Relaxed structures: TlInB2O6

Biaxial strain was applied to TlInB2O6 in the (11-20) plane. Positive strain is tensile. The atoms and the rest of the lattice relaxed, so that the only stress is the imposed one.

TlInB2O6 (R-3), relaxed in LDA (CP2K):
{"group": "R-3", "cell": {"a": 4.901, "c": 15.591}, "sites": [["B", "6c", 0, 0, 0.2521], ["In", "3a", 0, 0, 0], ["O", "18f", 0.0129, 0.7263, 0.748], ["Tl", "3b", 0, 0, 0.5]]}

TlInB2O6 (R-3), -1% biaxial strain in the (11-20) plane, relaxed in r2SCAN (VASP):
{"group": "P-1", "cell": {"a": 4.891, "b": 4.892, "c": 5.926, "alpha": 65.85, "beta": 65.89, "gamma": 60.94}, "sites": [["B", "2i", 0.2523, 0.252, 0.2442], ["In", "1a", 0, 0, 0], ["O", "2i", 0.0224, 0.7608, 0.7559], ["O", "2i", 0.2406, 0.539, 0.2445], ["O", "2i", 0.464, 0.0192, 0.7556], ["Tl", "1h", 0.5, 0.5, 0.5]]}

TlInB2O6 (R-3), -1% biaxial strain in the (11-20) plane, relaxed in PBEsol (GPAW):
{"group": "P-1", "cell": {"a": 4.886, "b": 4.887, "c": 5.9, "alpha": 65.77, "beta": 65.81, "gamma": 60.95}, "sites": [["B", "2i", 0.2523, 0.252, 0.2442], ["In", "1a", 0, 0, 0], ["O", "2i", 0.0236, 0.7604, 0.7556], ["O", "2i", 0.2409, 0.5396, 0.2446], ["O", "2i", 0.4635, 0.0204, 0.7554], ["Tl", "1h", 0.5, 0.5, 0.5]]}

TlInB2O6 (R-3), -1% biaxial strain in the (11-20) plane, relaxed in LDA (CP2K):
{"group": "P-1", "cell": {"a": 4.876, "b": 4.876, "c": 5.858, "alpha": 65.65, "beta": 65.67, "gamma": 60.95}, "sites": [["B", "2i", 0.2523, 0.2521, 0.2439], ["In", "1a", 0, 0, 0], ["O", "2i", 0.0224, 0.7614, 0.7556], ["O", "2i", 0.2398, 0.5395, 0.2442], ["O", "2i", 0.4638, 0.0189, 0.7556], ["Tl", "1h", 0.5, 0.5, 0.5]]}

TlInB2O6 (R-3), -2% biaxial strain in the (11-20) plane, relaxed in r2SCAN (VASP):
{"group": "P-1", "cell": {"a": 4.866, "b": 4.867, "c": 5.866, "alpha": 65.97, "beta": 66.03, "gamma": 61.9}, "sites": [["B", "2i", 0.2526, 0.2521, 0.2443], ["In", "1a", 0, 0, 0], ["O", "2i", 0.0229, 0.7612, 0.7556], ["O", "2i", 0.2414, 0.5399, 0.2446], ["O", "2i", 0.4664, 0.0163, 0.7555], ["Tl", "1h", 0.5, 0.5, 0.5]]}

TlInB2O6 (R-3), -2% biaxial strain in the (11-20) plane, relaxed in PBEsol (GPAW):
{"group": "P-1", "cell": {"a": 4.861, "b": 4.862, "c": 5.841, "alpha": 65.89, "beta": 65.95, "gamma": 61.92}, "sites": [["B", "2i", 0.2526, 0.252, 0.2443], ["In", "1a", 0, 0, 0], ["O", "2i", 0.0241, 0.761, 0.7553], ["O", "2i", 0.2418, 0.5405, 0.2447], ["O", "2i", 0.4658, 0.0175, 0.7553], ["Tl", "1h", 0.5, 0.5, 0.5]]}

TlInB2O6 (R-3), -2% biaxial strain in the (11-20) plane, relaxed in LDA (CP2K):
{"group": "P-1", "cell": {"a": 4.851, "b": 4.852, "c": 5.799, "alpha": 65.78, "beta": 65.8, "gamma": 61.93}, "sites": [["B", "2i", 0.2524, 0.2523, 0.2441], ["In", "1a", 0, 0, 0], ["O", "2i", 0.0232, 0.7619, 0.755], ["O", "2i", 0.2405, 0.5406, 0.2441], ["O", "2i", 0.4664, 0.0159, 0.7555], ["Tl", "1h", 0.5, 0.5, 0.5]]}

TlInB2O6 (R-3), -3% biaxial strain in the (11-20) plane, relaxed in r2SCAN (VASP):
{"group": "P-1", "cell": {"a": 4.841, "b": 4.843, "c": 5.806, "alpha": 66.1, "beta": 66.16, "gamma": 62.89}, "sites": [["B", "2i", 0.2528, 0.2522, 0.2445], ["In", "1a", 0, 0, 0], ["O", "2i", 0.0236, 0.7617, 0.7551], ["O", "2i", 0.2423, 0.541, 0.2446], ["O", "2i", 0.4689, 0.0132, 0.7554], ["Tl", "1h", 0.5, 0.5, 0.5]]}

TlInB2O6 (R-3), -3% biaxial strain in the (11-20) plane, relaxed in PBEsol (GPAW):
{"group": "P-1", "cell": {"a": 4.837, "b": 4.838, "c": 5.781, "alpha": 66.02, "beta": 66.08, "gamma": 62.91}, "sites": [["B", "2i", 0.2529, 0.2521, 0.2445], ["In", "1a", 0, 0, 0], ["O", "2i", 0.0249, 0.7614, 0.7547], ["O", "2i", 0.2427, 0.5415, 0.2445], ["O", "2i", 0.4684, 0.0144, 0.7552], ["Tl", "1h", 0.5, 0.5, 0.5]]}

TlInB2O6 (R-3), -3% biaxial strain in the (11-20) plane, relaxed in LDA (CP2K):
{"group": "P-1", "cell": {"a": 4.827, "b": 4.827, "c": 5.74, "alpha": 65.92, "beta": 65.93, "gamma": 62.93}, "sites": [["B", "2i", 0.2526, 0.2524, 0.2442], ["In", "1a", 0, 0, 0], ["O", "2i", 0.024, 0.7624, 0.7542], ["O", "2i", 0.2414, 0.5417, 0.2437], ["O", "2i", 0.469, 0.0128, 0.7555], ["Tl", "1h", 0.5, 0.5, 0.5]]}

TlInB2O6 (R-3), -3% biaxial strain in the (11-20) plane, other dimensions held, relaxed in r2SCAN (VASP):
{"group": "P-1", "cell": {"a": 4.807, "b": 4.807, "c": 5.806, "alpha": 65.95, "beta": 65.95, "gamma": 61.52}, "sites": [["B", "2i", 0.2517, 0.2525, 0.2447], ["In", "1a", 0, 0, 0], ["O", "2i", 0.0261, 0.7604, 0.7545], ["O", "2i", 0.2407, 0.5422, 0.2444], ["O", "2i", 0.4645, 0.0193, 0.7551], ["Tl", "1h", 0.5, 0.5, 0.5]]}

TlInB2O6 (R-3), -3% biaxial strain in the (11-20) plane, other dimensions held, relaxed in PBEsol (GPAW):
{"group": "P-1", "cell": {"a": 4.802, "b": 4.802, "c": 5.781, "alpha": 65.86, "beta": 65.86, "gamma": 61.52}, "sites": [["B", "2i", 0.2517, 0.2525, 0.2447], ["In", "1a", 0, 0, 0], ["O", "2i", 0.0274, 0.7601, 0.7542], ["O", "2i", 0.2411, 0.5429, 0.2444], ["O", "2i", 0.4638, 0.0206, 0.7549], ["Tl", "1h", 0.5, 0.5, 0.5]]}

TlInB2O6 (R-3), -3% biaxial strain in the (11-20) plane, other dimensions held, relaxed in LDA (CP2K):
{"group": "P-1", "cell": {"a": 4.792, "b": 4.792, "c": 5.74, "alpha": 65.74, "beta": 65.74, "gamma": 61.52}, "sites": [["B", "2i", 0.2517, 0.2525, 0.2445], ["In", "1a", 0, 0, 0], ["O", "2i", 0.0261, 0.7613, 0.754], ["O", "2i", 0.2399, 0.5426, 0.244], ["O", "2i", 0.4642, 0.0191, 0.7551], ["Tl", "1h", 0.5, 0.5, 0.5]]}
